Relaxed structures: RhPtGa4

One point defect at a time was put into RhPtGa4: Rh vacancy; Pt-on-Rh antisite. The perfect cell has 48 atoms. Its lattice was held, and the atoms relaxed.

RhPtGa4 (P4/mmm), relaxed in r2SCAN:
{"group": "P4/mmm", "cell": {"a": 4.167, "c": 5.885}, "sites": [["Ga", "4i", 0, 0.5, 0.2432], ["Pt", "1d", 0.5, 0.5, 0.5], ["Rh", "1a", 0, 0, 0]]}

RhPtGa4 (P4/mmm), relaxed in r2SCAN+SOC:
{"group": "P4/mmm", "cell": {"a": 4.164, "c": 5.885}, "sites": [["Ga", "4i", 0, 0.5, 0.2438], ["Pt", "1d", 0.5, 0.5, 0.5], ["Rh", "1a", 0, 0, 0]]}

A neutral Rh vacancy in RhPtGa4 (P4/mmm), 48-atom cell, relaxed in r2SCAN:
{"group": "I4/mmm", "cell": {"a": 11.785, "c": 11.771}, "sites": [["Ga", "16m", 0.1183, 0.1183, 0.1158], ["Ga", "16m", 0.1267, 0.1267, 0.3803], ["Ga", "32o", 0.1228, 0.3733, 0.377], ["Pt", "16n", 0, 0.246, 0.2456], ["Rh", "2b", 0, 0, 0.5], ["Rh", "4c", 0, 0.5, 0], ["Rh", "8h", 0.2456, 0.2456, 0]]}

A neutral Rh vacancy in RhPtGa4 (P4/mmm), 48-atom cell, relaxed in PBEsol:
{"group": "I4/mmm", "cell": {"a": 11.757, "c": 11.727}, "sites": [["Ga", "16m", 0.1179, 0.1179, 0.1157], ["Ga", "16m", 0.1267, 0.1267, 0.3802], ["Ga", "32o", 0.1231, 0.3735, 0.377], ["Pt", "16n", 0, 0.2459, 0.2458], ["Rh", "2b", 0, 0, 0.5], ["Rh", "4c", 0, 0.5, 0], ["Rh", "8h", 0.2454, 0.2454, 0]]}

A neutral Pt-on-Rh antisite in RhPtGa4 (P4/mmm), 48-atom cell, relaxed in r2SCAN:
{"group": "I4/mmm", "cell": {"a": 11.785, "c": 11.771}, "sites": [["Ga", "16m", 0.1244, 0.1244, 0.3775], ["Ga", "16m", 0.1276, 0.1276, 0.1226], ["Ga", "32o", 0.1245, 0.3748, 0.3785], ["Pt", "2a", 0, 0, 0], ["Pt", "16n", 0, 0.2503, 0.2494], ["Rh", "2b", 0, 0, 0.5], ["Rh", "4c", 0, 0.5, 0], ["Rh", "8h", 0.2483, 0.2483, 0.5]]}

A neutral Pt-on-Rh antisite in RhPtGa4 (P4/mmm), 48-atom cell, relaxed in PBEsol:
{"group": "I4/mmm", "cell": {"a": 11.757, "c": 11.727}, "sites": [["Ga", "16m", 0.1244, 0.1244, 0.3775], ["Ga", "16m", 0.1276, 0.1276, 0.1228], ["Ga", "32o", 0.1246, 0.3748, 0.3785], ["Pt", "2a", 0, 0, 0], ["Pt", "16n", 0, 0.2503, 0.2495], ["Rh", "2b", 0, 0, 0.5], ["Rh", "4c", 0, 0.5, 0], ["Rh", "8h", 0.2484, 0.2484, 0.5]]}

A neutral Pt-on-Rh antisite in RhPtGa4 (P4/mmm), 48-atom cell, relaxed in r2SCAN+SOC:
{"group": "I4/mmm", "cell": {"a": 11.776, "c": 11.769}, "sites": [["Ga", "16m", 0.1243, 0.1243, 0.377], ["Ga", "16m", 0.1275, 0.1275, 0.1227], ["Ga", "32o", 0.1246, 0.3748, 0.3783], ["Pt", "2a", 0, 0, 0], ["Pt", "16n", 0, 0.2503, 0.2493], ["Rh", "2b", 0, 0, 0.5], ["Rh", "4c", 0, 0.5, 0], ["Rh", "8h", 0.2482, 0.2482, 0.5]]}
